Relaxed structures: WO3

In WO3, every O atom was replaced by S or Se. Each began in the structure of WO3, and the atoms and the lattice relaxed within its symmetry.

WS3 (P-421m), unstable to distortion according to a learned potential, relaxed in LDA (VASP):
{"group": "P-42_1m", "cell": {"a": 9.167, "c": 4.682}, "sites": [["S", "4e", 0.2457, 0.7457, 0.4697], ["S", "8f", 0.0094, 0.2504, 0.9933], ["W", "4e", 0.2339, 0.7339, 0.9369]]}
